Relaxed structures: CuAl3

Films of CuAl3 with (010) faces were cut to different thicknesses. Each has the bulk's composition, and bare surfaces. Indices refer to the conventional cell of the ordered crystal (C2/m). On the cubic axes of the simpler crystal in which Al and Cu aren't told apart, (010) is of the type {110}. The in-plane lattice was held at the bulk's, and all atoms relaxed.

CuAl3 (C2/m), relaxed in PBEsol (GPAW):
{"group": "C2/m", "cell": {"a": 9.002, "b": 2.806, "c": 4.789, "beta": 101.29}, "sites": [["Al", "2c", 0, 0, 0.5], ["Al", "4i", 0.2404, 0, 0.2408], ["Cu", "2b", 0, 0.5, 0]]}

The (010) surface of CuAl3 (C2/m), 4.2 Å film, relaxed in PBEsol (GPAW):
12
Lattice="4.7878 0.0196 0 -1.7998 8.8223 0 0 0 15.7754" pbc="T T F"
Al 3.128 2.269 6.437
Al -0.14 6.573 6.437
Al 1.494 4.421 6.471
Cu 0 0 6.662
Al 2.394 0.01 7.888
Al 0.659 2.189 7.888
Cu -0.9 4.411 7.888
Al 2.329 6.653 7.888
Cu 0 0 9.113
Al 3.128 2.269 9.338
Al 1.494 4.421 9.305
Al -0.14 6.573 9.338

The (010) surface of CuAl3 (C2/m), 5.6 Å film, relaxed in PBEsol (GPAW):
16
Lattice="4.7878 0.0196 0 -1.7998 8.8223 0 0 0 17.1631" pbc="T T F"
Al 3.192 2.276 6.445
Al -0.204 6.566 6.445
Al 1.494 4.421 6.6
Cu 0 0 6.762
Al 2.394 0.01 7.698
Cu -0.9 4.411 7.8
Al 0.723 2.152 7.87
Al 2.265 6.69 7.87
Al 3.165 2.279 9.293
Al -0.177 6.563 9.293
Cu 0 0 9.363
Al 1.494 4.421 9.466
Cu -0.9 4.411 10.401
Al 2.394 0.01 10.563
Al 0.696 2.155 10.718
Al 2.292 6.687 10.718

The (010) surface of CuAl3 (C2/m), 6.9 Å film, relaxed in PBEsol (GPAW):
20
Lattice="4.7878 0.0196 0 -1.7998 8.8223 0 0 0 18.5508" pbc="T T F"
Al 3.203 2.256 6.45
Al 1.494 4.421 6.508
Al -0.215 6.586 6.45
Cu 0 0 6.778
Al 2.394 0.01 7.825
Al 0.724 2.157 7.859
Cu -0.9 4.411 7.927
Al 2.264 6.685 7.859
Cu 0 0 9.275
Al 3.168 2.296 9.275
Al 1.494 4.421 9.275
Al -0.18 6.546 9.275
Cu -0.9 4.411 10.624
Al 2.394 0.01 10.725
Al 0.724 2.157 10.692
Al 2.264 6.685 10.692
Cu 0 0 11.773
Al 1.494 4.421 12.043
Al 3.203 2.256 12.101
Al -0.215 6.586 12.101

The (010) surface of CuAl3 (C2/m), 8.3 Å film, relaxed in PBEsol (GPAW):
24
Lattice="4.7878 0.0196 0 -1.7998 8.8223 0 0 0 19.9385" pbc="T T F"
Al 3.177 2.286 6.522
Al -0.189 6.556 6.522
Al 1.494 4.421 6.588
Cu 0 0 6.823
Al 2.394 0.01 7.754
Al 0.718 2.152 7.838
Al 2.27 6.69 7.838
Cu -0.9 4.411 7.955
Cu 0 0 9.348
Al 3.159 2.295 9.283
Al 1.494 4.421 9.332
Al -0.171 6.546 9.283
Al 2.394 0.01 10.606
Cu -0.9 4.411 10.59
Al 0.729 2.135 10.655
Al 2.259 6.707 10.655
Cu 0 0 11.983
Al 3.169 2.279 12.1
Al -0.182 6.563 12.1
Al 1.494 4.421 12.184
Cu -0.9 4.411 13.115
Al 2.394 0.01 13.35
Al 0.711 2.145 13.416
Al 2.277 6.697 13.416
